Relaxed structures: TaPt

In TaPt, one Pt atom in 16 was replaced by Al, Fe or Zn. All runs used one cell of 32 atoms, in which the atoms and the lattice relaxed.

Al substituting for Pt in TaPt (Pmma), 1 in 16, relaxed in r2SCAN:
{"group": "Imm2", "cell": {"a": 9.284, "b": 11.128, "c": 10.035}, "sites": [["Al", "2b", 0, 0.5, 0.0403], ["Pt", "2a", 0, 0, 0.0347], ["Pt", "2a", 0, 0, 0.5385], ["Pt", "2b", 0, 0.5, 0.539], ["Pt", "4c", 0.247, 0.5, 0.2081], ["Pt", "4c", 0.2486, 0, 0.21], ["Pt", "4d", 0, 0.2502, 0.5377], ["Pt", "4d", 0, 0.2554, 0.0382], ["Pt", "8e", 0.2496, 0.2494, 0.7133], ["Ta", "4d", 0, 0.124, 0.2827], ["Ta", "4d", 0, 0.1253, 0.7844], ["Ta", "4d", 0, 0.3733, 0.2897], ["Ta", "4d", 0, 0.3759, 0.7869], ["Ta", "8e", 0.2456, 0.1268, 0.4641], ["Ta", "8e", 0.2486, 0.1246, 0.9656]]}

Al substituting for Pt in TaPt (Pmma), 1 in 16, relaxed in PBEsol:
{"group": "Imm2", "cell": {"a": 9.23, "b": 11.089, "c": 9.979}, "sites": [["Al", "2b", 0, 0.5, 0.0405], ["Pt", "2a", 0, 0, 0.0352], ["Pt", "2a", 0, 0, 0.5388], ["Pt", "2b", 0, 0.5, 0.5392], ["Pt", "4c", 0.2476, 0.5, 0.2083], ["Pt", "4c", 0.2488, 0, 0.2101], ["Pt", "4d", 0, 0.2503, 0.538], ["Pt", "4d", 0, 0.2547, 0.0384], ["Pt", "8e", 0.2497, 0.2494, 0.7129], ["Ta", "4d", 0, 0.1241, 0.2833], ["Ta", "4d", 0, 0.1253, 0.7851], ["Ta", "4d", 0, 0.3734, 0.2898], ["Ta", "4d", 0, 0.3756, 0.7869], ["Ta", "8e", 0.2457, 0.1266, 0.4636], ["Ta", "8e", 0.2487, 0.1247, 0.9651]]}

Fe substituting for Pt in TaPt (Pmma), 1 in 16, relaxed in r2SCAN:
{"group": "Imm2", "cell": {"a": 9.298, "b": 11.132, "c": 9.949}, "sites": [["Fe", "2b", 0, 0.5, 0.0228], ["Pt", "2a", 0, 0, 0.037], ["Pt", "2a", 0, 0, 0.5352], ["Pt", "2b", 0, 0.5, 0.5357], ["Pt", "4c", 0.2484, 0, 0.2134], ["Pt", "4c", 0.2488, 0.5, 0.213], ["Pt", "4d", 0, 0.2495, 0.0386], ["Pt", "4d", 0, 0.25, 0.5337], ["Pt", "8e", 0.249, 0.2508, 0.7148], ["Ta", "4d", 0, 0.1258, 0.2858], ["Ta", "4d", 0, 0.1259, 0.784], ["Ta", "4d", 0, 0.3768, 0.2769], ["Ta", "4d", 0, 0.3777, 0.788], ["Ta", "8e", 0.243, 0.377, 0.9702], ["Ta", "8e", 0.2497, 0.3745, 0.4656]]}

Fe substituting for Pt in TaPt (Pmma), 1 in 16, relaxed in PBEsol:
{"group": "Imm2", "cell": {"a": 9.23, "b": 11.101, "c": 9.899}, "sites": [["Fe", "2b", 0, 0.5, 0.0237], ["Pt", "2a", 0, 0, 0.0373], ["Pt", "2a", 0, 0, 0.5358], ["Pt", "2b", 0, 0.5, 0.5363], ["Pt", "4c", 0.2487, 0, 0.2132], ["Pt", "4c", 0.2492, 0.5, 0.2127], ["Pt", "4d", 0, 0.2497, 0.0386], ["Pt", "4d", 0, 0.2502, 0.5348], ["Pt", "8e", 0.2492, 0.2507, 0.7142], ["Ta", "4d", 0, 0.1259, 0.2866], ["Ta", "4d", 0, 0.1259, 0.7844], ["Ta", "4d", 0, 0.3769, 0.2779], ["Ta", "4d", 0, 0.3775, 0.7882], ["Ta", "8e", 0.2436, 0.3771, 0.9692], ["Ta", "8e", 0.2495, 0.3744, 0.4651]]}

Zn substituting for Pt in TaPt (Pmma), 1 in 16, relaxed in r2SCAN:
{"group": "Imm2", "cell": {"a": 9.28, "b": 11.137, "c": 10.009}, "sites": [["Pt", "2a", 0, 0, 0.0355], ["Pt", "2a", 0, 0, 0.538], ["Pt", "2b", 0, 0.5, 0.5383], ["Pt", "4c", 0.2474, 0.5, 0.2092], ["Pt", "4c", 0.2487, 0, 0.2109], ["Pt", "4d", 0, 0.2501, 0.5367], ["Pt", "4d", 0, 0.2525, 0.0371], ["Pt", "8e", 0.2496, 0.2498, 0.7135], ["Ta", "4d", 0, 0.1244, 0.2839], ["Ta", "4d", 0, 0.1252, 0.7842], ["Ta", "4d", 0, 0.3743, 0.2864], ["Ta", "4d", 0, 0.3758, 0.7872], ["Ta", "8e", 0.2482, 0.1267, 0.4661], ["Ta", "8e", 0.2494, 0.1245, 0.9652], ["Zn", "2b", 0, 0.5, 0.0382]]}

Zn substituting for Pt in TaPt (Pmma), 1 in 16, relaxed in PBEsol:
{"group": "Imm2", "cell": {"a": 9.225, "b": 11.101, "c": 9.951}, "sites": [["Pt", "2a", 0, 0, 0.036], ["Pt", "2a", 0, 0, 0.5384], ["Pt", "2b", 0, 0.5, 0.5384], ["Pt", "4c", 0.2478, 0.5, 0.2091], ["Pt", "4c", 0.249, 0, 0.2109], ["Pt", "4d", 0, 0.2502, 0.5371], ["Pt", "4d", 0, 0.2522, 0.0374], ["Pt", "8e", 0.2497, 0.2498, 0.7131], ["Ta", "4d", 0, 0.1245, 0.2844], ["Ta", "4d", 0, 0.1252, 0.7848], ["Ta", "4d", 0, 0.3745, 0.2865], ["Ta", "4d", 0, 0.3757, 0.7873], ["Ta", "8e", 0.2482, 0.1265, 0.4655], ["Ta", "8e", 0.2494, 0.1246, 0.9648], ["Zn", "2b", 0, 0.5, 0.0383]]}
